Relaxed structures: CdZn2O3

Films of CdZn2O3 with (010) faces were cut to different thicknesses. Each has the bulk's composition, and bare surfaces. Indices refer to the conventional cell of the ordered crystal (Imm2). The in-plane lattice was held at the bulk's, and all atoms relaxed.

CdZn2O3 (Imm2), relaxed in PBE (GPAW):
{"group": "Imm2", "cell": {"a": 3.356, "b": 10.164, "c": 4.799}, "sites": [["Cd", "2b", 0, 0.5, 0.9943], ["O", "2a", 0, 0, 0.7934], ["O", "4d", 0, 0.3203, 0.7309], ["Zn", "4d", 0, 0.1698, 0.0002]]}

The (010) surface of CdZn2O3 (Imm2), 5.1 Å film, relaxed in PBE (GPAW):
6
Lattice="4.7994 0 0 0 3.3564 0 0 0 16.6735" pbc="T T F"
O 1.417 0 6.531
Zn 2.203 1.678 6.811
Cd 0.072 0 8.337
O 3.488 1.678 8.337
Zn 2.203 1.678 9.862
O 1.417 0 10.142

The (010) surface of CdZn2O3 (Imm2), 10.2 Å film, relaxed in PBE (GPAW):
12
Lattice="4.7994 0 0 0 3.3564 0 0 0 21.7711" pbc="T T F"
O 1.392 0 6.528
Zn 2.172 1.678 6.857
Cd 0.044 0 8.289
O 3.441 1.678 8.362
O 1.321 0 10.149
Zn 2.428 1.678 10.102
O 3.721 1.678 11.622
Zn 0.029 0 11.669
O 1.042 0 13.409
Cd 2.444 1.678 13.482
Zn 4.571 0 14.914
O 3.792 1.678 15.243

The (010) surface of CdZn2O3 (Imm2), 15.3 Å film, relaxed in PBE (GPAW):
18
Lattice="4.7994 0 0 0 3.3564 0 0 0 26.8686" pbc="T T F"
O 1.375 0 6.537
Zn 2.156 1.678 6.86
Cd 0.033 0 8.304
O 3.429 1.678 8.362
Zn 2.415 1.678 10.098
O 1.31 0 10.163
O 3.718 1.678 11.611
Zn 0.028 0 11.701
O 1.015 0 13.434
Cd 2.451 1.678 13.434
Zn 0.028 0 15.167
O 3.718 1.678 15.258
O 1.31 0 16.706
Zn 2.415 1.678 16.771
O 3.429 1.678 18.507
Cd 0.033 0 18.564
Zn 2.156 1.678 20.008
O 1.375 0 20.332

The (010) surface of CdZn2O3 (Imm2), 20.4 Å film, relaxed in PBE (GPAW):
24
Lattice="4.7994 0 0 0 3.3564 0 0 0 31.9662" pbc="T T F"
O 1.368 0 6.543
Zn 2.149 1.678 6.867
Cd 0.025 0 8.31
O 3.422 1.678 8.369
Zn 2.408 1.678 10.106
O 1.302 0 10.168
O 3.71 1.678 11.618
Zn 0.02 0 11.706
O 1.011 0 13.436
Cd 2.447 1.678 13.447
Zn 0.021 0 15.165
O 3.714 1.678 15.271
O 1.314 0 16.695
Zn 2.421 1.678 16.802
Cd 0.047 0 18.519
O 3.411 1.678 18.53
O 1.31 0 20.348
Zn 2.42 1.678 20.261
O 3.702 1.678 21.799
Zn 0.008 0 21.86
O 1.022 0 23.598
Cd 2.425 1.678 23.656
Zn 4.549 0 25.099
O 3.768 1.678 25.423
